Relaxed structures: Na2WO4

In Na2WO4, one W atom in 4 was replaced by V, Nb or Mo. All runs used one cell of 28 atoms, in which the atoms and the lattice relaxed.

V substituting for W in Na2WO4 (Fd-3m), 1 in 4, spin-polarized, relaxed in PBE (VASP):
{"group": "P-4m2", "cell": {"a": 6.52, "c": 9.203}, "sites": [["Na", "4j", 0, 0.2482, 0.1267], ["Na", "4k", 0.2494, 0.5, 0.3768], ["O", "4j", 0, 0.2189, 0.3934], ["O", "4j", 0, 0.2748, 0.8631], ["O", "4k", 0.2275, 0.5, 0.637], ["O", "4k", 0.2739, 0.5, 0.1134], ["V", "1d", 0, 0, 0.5], ["W", "1b", 0.5, 0.5, 0], ["W", "2g", 0, 0.5, 0.7491]]}

Nb substituting for W in Na2WO4 (Fd-3m), 1 in 4, spin-polarized, relaxed in PBE (VASP):
{"group": "P-4m2", "cell": {"a": 6.551, "c": 9.286}, "sites": [["Na", "4j", 0, 0.251, 0.1256], ["Na", "4k", 0.249, 0.5, 0.3742], ["Nb", "1d", 0, 0, 0.5], ["O", "4j", 0, 0.2324, 0.384], ["O", "4j", 0, 0.2752, 0.863], ["O", "4k", 0.2254, 0.5, 0.6384], ["O", "4k", 0.2748, 0.5, 0.1121], ["W", "1b", 0.5, 0.5, 0], ["W", "2g", 0, 0.5, 0.7506]]}

Mo substituting for W in Na2WO4 (Fd-3m), 1 in 4, relaxed in PBE (VASP):
{"group": "P-4m2", "cell": {"a": 6.534, "c": 9.241}, "sites": [["Mo", "1d", 0, 0, 0.5], ["Na", "4j", 0, 0.2496, 0.1251], ["Na", "4k", 0.2502, 0.5, 0.3754], ["O", "4j", 0, 0.2234, 0.3884], ["O", "4j", 0, 0.2745, 0.8627], ["O", "4k", 0.2258, 0.5, 0.637], ["O", "4k", 0.2744, 0.5, 0.1129], ["W", "1b", 0.5, 0.5, 0], ["W", "2g", 0, 0.5, 0.7497]]}
